Pd4Si (Fdd2)

The starting structure is a calculated one from the Alexandria database (agm003297838).

Method
The geometry is from r2SCAN (our DFT code, 500 eV cutoff) under symmetry constraints. Values from PBEsol (our DFT code), the machine-learned potential MACE-MPA-0 and the hybrid HSE06 (our DFT code) follow a separate relaxation.

Computing times, on virtual CPUs of a shared AMD EPYC server
Method | k-points | One run
r2SCAN (our DFT code) | 7×7×7 | 1.7 min on 1 CPU
r2SCAN (VASP) | 7×7×7 | not given
PBEsol (our DFT code) | 7×7×7 | 70 s on 1 CPU
r2SCAN-L (VASP) | 7×7×7 | not given
r2SCAN+D3(BJ)-ATM (our DFT code) | 7×7×7 | 64 s on 1 CPU
HSE06 (our DFT code) | 7×7×7 | 68 s on 12 CPUs
HSE12s (our DFT code) | 7×7×7 | 97 s on 8 CPUs
MACE-MPA-0 | n/a | under 1 s on 1 CPU
One run is the wall time to compute the 10-atom cell from scratch, at fixed geometry with those k-points, plus any analysis of its bands, orbitals and charges, which differs between methods.

HSE06 tends to make a metal's bands too wide and its moments too large, so a GGA is often nearer to measurement. The density of states is a broadened average over interpolated bands, and can be 20% or more from the value at the Fermi level itself. The k-mesh alone can make changes of about 3% in the density of states, so its trend here is hardly resolved.

Structure
The crystal is orthorhombic (Fdd2). Its primitive cell in extended XYZ format, in Å:
10
Lattice="0 5.3219 3.0122 4.7426 0 3.0122 4.7426 5.3219 0" pbc="T T T"
Si 4.743 5.322 2.116
Si 7.114 7.983 3.622
Pd 5.405 9.427 3.013
Pd 4.08 1.217 3.013
Pd 1.709 1.444 1.507
Pd 3.034 3.878 1.507
Pd 5.836 3.313 2.616
Pd 3.649 7.331 2.616
Pd 6.02 5.974 4.122
Pd 3.465 4.67 4.122

Properties
Method | Formation energy (eV/atom) | Bulk modulus (GPa) | Density of states within 0.4 eV of E_F (states/eV per atom)
r2SCAN | −0.418 | n/a | 0.42
PBEsol | −0.420 | n/a | 0.48
MACE-MPA-0 | −0.423 | 127 | n/a
HSE06 | −0.566 | 154 | 0.32

Stability
At 0 K, HSE06 finds no imaginary vibration at the zone centre.